Crystal record: Eu2Pd3AuSi4 (P-4m2)

The starting structure is Materials Project mp-1225277.

VASP relaxed the atoms and the lattice in PBE+U, with PBE PAW potentials (Si, Pd, Eu, Au), a 520 eV cutoff, Gaussian smearing of 0.1 eV, U = 6 eV on Eu f and 4×4×3 k-points along the computed cell's own vectors. The spins are collinear and spin–orbit coupling is left out, so no moment has an orbital part. An atom's moment is the part within a sphere round it, so the atoms' moments needn't add up to the cell's. In a test, a search of spin orders like the one below ended with antiparallel spins for three in four known antiferromagnets, and with parallel ones for seven in eight ferromagnets.

Computing times, on virtual CPUs of a shared Intel Xeon server
Method | k-points | Work | Runs | Total CPU time
PBE+U (VASP) | 4×4×3 | 1 cell of 20 atoms, relaxed | 10 | 32 h
A total includes any relaxation, mostly from another method's geometry, and further runs for band edges, spin states, other properties or references, whose cells and meshes can differ.

The PBE+U formation energy is against the pure elements, each relaxed by the same method, and has no fitted corrections. In a test on known compounds, such values lay typically 0.05 eV per atom from measured enthalpies, and over 0.18 in one case of ten. It doesn't show whether the crystal is stable against other compounds.

The crystal is tetragonal (P-4m2). Its 20-atom cell in POSCAR format:
Eu2Pd3AuSi4
1.0
-4.3019 -4.3019 0
-4.3019 4.3019 0
0 0 -10.1025
Si Pd Eu Au
8 6 4 2
Direct
0.75 0.25 0.1342
0.75 0.75 0.6261
0.75 0.75 0.8658
0.75 0.25 0.3739
0.25 0.75 0.1342
0.25 0.25 0.6261
0.25 0.25 0.8658
0.25 0.75 0.3739
0 0 0.5
0 0 0
0.5 0 0.5
0.5 0.5 0.5
0.5 0.5 0
0 0.5 0.5
0.75 0.75 0.2514
0.75 0.25 0.7486
0.25 0.25 0.2514
0.25 0.75 0.7486
0.5 0 0
0 0.5 0

Spin moments in μB, in the same order of atoms:
PBE+U: 0.00 0.00 0.00 0.00 0.00 0.00 0.00 0.00 0.00 0.00 0.00 0.00 0.00 0.00 6.69 6.69 −6.69 −6.69 0.00 0.00

Net spin moment of the 20-atom cell: PBE+U gives 0.00 μB
Formation energy: PBE+U gives −0.701 eV/atom
Volume: PBE+U gives 18.70 Å³ per atom

In PBE+U the state given has antiparallel spins that cancel, and no gap or one of under 0.1 eV. Its spins started with sizes of 7 μB on Eu. The cell was doubled to hold this order. The crystal was first relaxed from a start with parallel spins, and two other patterns of signs were then tried at that geometry. The lower lay 3 meV per atom of Eu below the first state, so it was relaxed in its turn and is the one given. The first had parallel spins, with a net moment of 28.45 μB for this cell. So small a difference leaves the true order open. The relaxation kept the symmetry of the atoms and their starting spins. Any distortions of under 0.02 Å were then averaged out.